Crystal record: SnGeTe4 (Cmmm)

This crystal was modelled from SnGeO4 (Cmmm; itself made from SnO2 by substitution) by replacing O by Te.

The geometry is from PBE (GPAW, 800 eV cutoff) under symmetry constraints. Values from the machine-learned potential MACE-MPA-0 follow a separate relaxation.

Computing times, on virtual CPUs of a shared server
Method | k-points | One run
PBE (GPAW) | 7×7×11 | 2.5 min on 6 CPUs
TPSS (VASP) | 7×7×11 | not given
MACE-MPA-0 | n/a | under 1 s on 1 CPU
One run is the wall time to compute the 6-atom cell from scratch, at fixed geometry with those k-points, plus any analysis of its bands, orbitals and charges, which differs between methods.

A machine-learned potential finds that this structure, once disturbed, distorts and gains at least 140 meV per atom. The density of states is a broadened average over interpolated bands, and can be 20% or more from the value at the Fermi level itself.

data_SnGeTe4
_symmetry_space_group_name_H-M 'Cmmm'
_symmetry_Int_Tables_number 65
_cell_length_a 9.544
_cell_length_b 9.713
_cell_length_c 4.386
_cell_angle_alpha 90
_cell_angle_beta 90
_cell_angle_gamma 90
loop_
_atom_site_label
_atom_site_fract_x
_atom_site_fract_y
_atom_site_fract_z
Te1 0 0.2053 0.5
Te2 0.3116 0 0
Ge1 0 0.5 0.5
Sn1 0 0 0

At 0 K, MACE-MPA-0 finds it unstable, with imaginary vibration at the zone centre (down to 53i cm⁻¹). In PBE it is unstable against its elements.

Formation energy (eV/atom): PBE gives 0.165, MACE-MPA-0 gives 0.106
Volume per atom (Å³): PBE gives 33.88, MACE-MPA-0 gives 33.50
Density of states at E_F (states/eV per atom): PBE gives 0.89

It has no band gap in PBE, and the states at the Fermi level are mainly Te p.